PdCu2In (P3m1)

This crystal was built from PdAg2In (P3m1; itself made from Ag by substitution) by replacing Ag by Cu.

We optimised the atoms and lattice with plane-wave r2SCAN in VASP, keeping the symmetry. For comparison we relaxed it with PBEsol (VASP) and the machine-learned potential PET-MAD-S 1.6.

Computing times, on virtual CPUs of a shared Intel Xeon server
Method | k-points | One run
r2SCAN (VASP) | 14×14×4 | not given
r2SCAN (GPAW) | 14×14×4 | 1.9 min on 6 CPUs
PBEsol (VASP) | 14×14×4 | not given
MS2 (VASP) | 14×14×4 | not given
PET-MAD-S 1.6 | n/a | under 1 s on 1 CPU
One run is the wall time to compute the 4-atom cell from scratch, at fixed geometry with those k-points, plus any analysis of its bands, orbitals and charges, which differs between methods.

A machine-learned potential finds that this structure, once disturbed, distorts and gains at least 165 meV per atom. The Fermi velocity is from interpolated bands, which at times puts it 10 to 20% too low. The density of states is a broadened average over interpolated bands, and can be 20% or more from the value at the Fermi level itself.

Property | Method and value
Formation energy (eV/atom) | r2SCAN gives 0.040, PBEsol gives 0.049, PET-MAD-S 1.6 gives 0.026
Volume per atom (Å³) | r2SCAN gives 15.34, PBEsol gives 14.97, PET-MAD-S 1.6 gives 15.36
Bulk modulus (GPa) | PET-MAD-S 1.6 gives 113
Density of states at E_F (states/eV per atom) | r2SCAN gives 0.32, PBEsol gives 0.35
Mean Fermi velocity (10⁵ m/s) | r2SCAN gives 7.9, PBEsol gives 7.3

It has no band gap in r2SCAN.

At 0 K, PET-MAD-S 1.6 finds a vibration that is very soft or unstable. In r2SCAN it is unstable against its elements.

The crystal is trigonal (P3m1). Its primitive cell in POSCAR format:
PdCu2In
1.0
2.9548 0 0
-1.4774 2.5589 0
0 0 8.1161
Pd Cu In
1 2 1
Direct
0.6667 0.3333 0.7664
0 0 0.0097
0.3333 0.6667 0.2284
0 0 0.4955